Computed properties of Cr4GaSiC2 (P-6m2)

Cr4GaSiC2 was modelled from Cr4GaAlC2 (P-6m2; itself made from Cr2AlC by substitution) by replacing Al by Si.

VASP relaxed the cell in PBEsol, with PBE PAW potentials (C, Si, Cr_pv, Ga_d), a 520 eV cutoff, Gaussian smearing of 0.1 eV. That geometry also served for r2SCAN (VASP). A copy was also relaxed with the machine-learned potential PET-OMat-S.

Computing times, on virtual CPUs of a shared server
Method | k-points | One run
PBEsol (VASP) | 16×16×3 | 2.3 min on 1 CPU
r2SCAN (VASP) | 16×16×3 | 4.3 min on 2 CPUs
PET-OMat-S | n/a | under 1 s on 1 CPU
One run is the wall time to compute the 8-atom cell from scratch, at fixed geometry with those k-points, plus any analysis of its bands, orbitals and charges, which differs between methods.

The density of states is a broadened average over interpolated bands, and can be 20% or more from the value at the Fermi level itself. The properties listed below are for a state with no moment on Cr. The formation energy's elemental references include diamond-cubic C.

The crystal is hexagonal (P-6m2). Its primitive cell in POSCAR format:
Cr4GaSiC2
1.0
2.8373 0 0
-1.4186 2.4572 0
0 0 12.0697
C Si Cr Ga
2 1 4 1
Direct
0 0 0.2556
0 0 0.7444
0.3333 0.6667 0.5
0.3333 0.6667 0.1704
0.6667 0.3333 0.6545
0.6667 0.3333 0.3455
0.3333 0.6667 0.8296
0.6667 0.3333 0

Formation energy (eV/atom): PBEsol gives −0.229, PET-OMat-S gives −0.193
Volume per atom (Å³): PBEsol gives 10.52, PET-OMat-S gives 10.88
Bulk modulus (GPa): PET-OMat-S gives 183
Density of states at E_F (states/eV per atom): PBEsol gives 0.87, r2SCAN gives 0.80

It has no band gap in PBEsol, and the states at the Fermi level are mainly Cr d.

At 0 K, PET-OMat-S finds no imaginary vibration in a supercell of 32 atoms.